SnGeTe2S2 (C2)

SnGeTe2S2 was derived from GeS2 (I-42d) by making a 1 + 1 superlattice of Ge and Sn (001) planes, then replacing 50% of the S by Te in an ordered pattern.

The geometry is from PBEsol (GPAW, 550 eV cutoff) under symmetry constraints. Values from the hybrid HSE06 (VASP) and the machine-learned potential PET-MAD-S 1.6+D3(BJ) follow a separate relaxation.

Computing times, on virtual CPUs of a shared Intel Xeon server
Method | k-points | One run
PBEsol (GPAW) | 5×5×5 | 2.7 min on 2 CPUs
r2SCAN (VASP) | 5×5×5 | not given
MS1 (VASP) | 5×5×5 | not given
HSEsol (VASP) | 3×3×3 | not given
HSE06 (VASP) | 3×3×3 | not given
PET-MAD-S 1.6+D3(BJ) | n/a | under 1 s on 1 CPU
One run is the wall time to compute the 6-atom cell from scratch, at fixed geometry with those k-points, plus any analysis of its bands, orbitals and charges, which differs between methods. Semilocal runs correct the energies, forces and stresses of HSE06 (VASP) for a coarse k-mesh, and a single run's time leaves them out.

Spin-orbit coupling is left out of the properties listed below, though the crystal holds Te. The formation energy's elemental references include the S8 molecule. The HSE06 k-mesh is coarse, which can put its gap about 0.1 eV off.

The crystal is monoclinic (C2). Its primitive cell in extended XYZ format, in Å:
6
Lattice="6.2565 -0.062 0 -0.0607 5.7457 0 -3.1586 2.9038 5.0874" pbc="T T T"
S -1.808 7.346 3.845
S 1.687 4.145 3.845
Te 4.777 3.996 1.267
Te 1.419 1.687 1.267
Sn 3.068 5.715 2.567
Ge 3.098 2.842 5.016

Sn has 2 S at 2.45 and 2 Te at 2.75 Å; Ge has 2 S at 2.25 and 2 Te at 2.58 Å.

Band gap (eV): PBEsol gives 0.40, HSE06 gives 1.73
Formation energy (eV/atom): PBEsol gives −0.159, HSE06 gives −0.220, PET-MAD-S 1.6+D3(BJ) gives −0.283
Volume per atom (Å³): PBEsol gives 30.48, HSE06 gives 33.04, PET-MAD-S 1.6+D3(BJ) gives 30.43
Harmonic-mean electron mass (m_e): PBEsol gives 0.280
Harmonic-mean hole mass (m_e): PBEsol gives 0.78

In PBEsol the gap is direct; the valence edge is mainly Te p; the conduction edge is mainly Te p and Sn s. r2SCAN in the program VASP disagrees on the harmonic-mean electron mass, giving 0.391 m_e.

At 0 K, PET-MAD-S 1.6+D3(BJ) finds it unstable against strain. Its PBEsol energy of mixing from SnGeS4 and SnGeTe4 in the I-4 structure is +15 meV/atom.